Relaxed structures: Ti8C5

In Ti8C5, one C atom in 10 (site 3 of 3) was replaced by N, O or F. All runs used one cell of 26 atoms, in which the atoms and the lattice relaxed.

N substituting for C (site 3 of 3) in Ti8C5 (R-3m), 1 in 10, relaxed in PBEsol:
{"group": "R-3m", "cell": {"a": 6.066, "c": 29.303}, "sites": [["C", "3b", 0, 0, 0.5], ["C", "6c", 0, 0, 0.251], ["C", "18h", 0.0007, 0.5003, 0.7496], ["N", "3a", 0, 0, 0], ["Ti", "6c", 0, 0, 0.1222], ["Ti", "6c", 0, 0, 0.3772], ["Ti", "18h", 0.0082, 0.5041, 0.1226], ["Ti", "18h", 0.0105, 0.5052, 0.6235]]}

N substituting for C (site 3 of 3) in Ti8C5 (R-3m), 1 in 10, relaxed in r2SCAN:
{"group": "R-3m", "cell": {"a": 6.112, "c": 29.544}, "sites": [["C", "3b", 0, 0, 0.5], ["C", "6c", 0, 0, 0.2511], ["C", "18h", 0.0008, 0.5004, 0.7496], ["N", "3a", 0, 0, 0], ["Ti", "6c", 0, 0, 0.122], ["Ti", "6c", 0, 0, 0.3775], ["Ti", "18h", 0.0086, 0.5043, 0.1225], ["Ti", "18h", 0.0105, 0.5052, 0.6234]]}

O substituting for C (site 3 of 3) in Ti8C5 (R-3m), 1 in 10, relaxed in PBEsol:
{"group": "R-3m", "cell": {"a": 6.071, "c": 29.244}, "sites": [["C", "3b", 0, 0, 0.5], ["C", "6c", 0, 0, 0.251], ["C", "18h", 0.0013, 0.5007, 0.7494], ["O", "3a", 0, 0, 0], ["Ti", "6c", 0, 0, 0.1221], ["Ti", "6c", 0, 0, 0.3769], ["Ti", "18h", 0.0064, 0.5032, 0.623], ["Ti", "18h", 0.009, 0.5045, 0.1226]]}

O substituting for C (site 3 of 3) in Ti8C5 (R-3m), 1 in 10, relaxed in r2SCAN:
{"group": "R-3m", "cell": {"a": 6.118, "c": 29.477}, "sites": [["C", "3b", 0, 0, 0.5], ["C", "6c", 0, 0, 0.2511], ["C", "18h", 0.0016, 0.5008, 0.7493], ["O", "3a", 0, 0, 0], ["Ti", "6c", 0, 0, 0.1219], ["Ti", "6c", 0, 0, 0.3772], ["Ti", "18h", 0.006, 0.503, 0.6229], ["Ti", "18h", 0.0095, 0.5047, 0.1225]]}

F substituting for C (site 3 of 3) in Ti8C5 (R-3m), 1 in 10, relaxed in PBEsol:
{"group": "R-3m", "cell": {"a": 6.102, "c": 29.308}, "sites": [["C", "3b", 0, 0, 0.5], ["C", "6c", 0, 0, 0.2483], ["C", "18h", 0.002, 0.501, 0.7491], ["F", "3a", 0, 0, 0], ["Ti", "6c", 0, 0, 0.1218], ["Ti", "6c", 0, 0, 0.3768], ["Ti", "18h", 0.0077, 0.5038, 0.3788], ["Ti", "18h", 0.0115, 0.5058, 0.1231]]}

F substituting for C (site 3 of 3) in Ti8C5 (R-3m), 1 in 10, relaxed in r2SCAN:
{"group": "R-3m", "cell": {"a": 6.152, "c": 29.529}, "sites": [["C", "3b", 0, 0, 0.5], ["C", "6c", 0, 0, 0.2482], ["C", "18h", 0.0024, 0.5012, 0.7489], ["F", "3a", 0, 0, 0], ["Ti", "6c", 0, 0, 0.1215], ["Ti", "6c", 0, 0, 0.377], ["Ti", "18h", 0.0087, 0.5044, 0.3789], ["Ti", "18h", 0.0122, 0.5061, 0.123]]}
